Relaxed structures: NaBeAs

In NaBeAs, one Be atom in 8 was replaced by B or Fe. All runs used one cell of 24 atoms, in which the atoms and the lattice relaxed.

B substituting for Be in NaBeAs (P63/mmc), 1 in 8, spin-polarized, relaxed in r2SCAN (VASP):
{"group": "P-6m2", "cell": {"a": 7.54, "c": 8.961}, "sites": [["As", "1b", 0, 0, 0.5], ["As", "1c", "1/3", "2/3", 0], ["As", "3j", 0.3235, 0.1618, 0], ["As", "3k", 0.0002, 0.5001, 0.5], ["B", "1a", 0, 0, 0], ["Be", "1d", "1/3", "2/3", 0.5], ["Be", "3j", 0.0032, 0.5016, 0], ["Be", "3k", 0.3333, 0.1667, 0.5], ["Na", "2i", "2/3", "1/3", 0.2548], ["Na", "6n", 0.1662, 0.3323, 0.2535]]}

Fe substituting for Be in NaBeAs (P63/mmc), 1 in 8, spin-polarized, relaxed in r2SCAN (VASP):
{"group": "P-6m2", "cell": {"a": 7.719, "c": 8.936}, "sites": [["As", "1b", 0, 0, 0.5], ["As", "1c", "1/3", "2/3", 0], ["As", "3j", 0.3493, 0.1747, 0], ["As", "3k", 0.0001, 0.5, 0.5], ["Be", "1d", "1/3", "2/3", 0.5], ["Be", "3j", 0.0011, 0.5006, 0], ["Be", "3k", 0.3331, 0.1666, 0.5], ["Fe", "1a", 0, 0, 0], ["Na", "2i", "2/3", "1/3", 0.2543], ["Na", "6n", 0.1653, 0.3305, 0.2528]]}
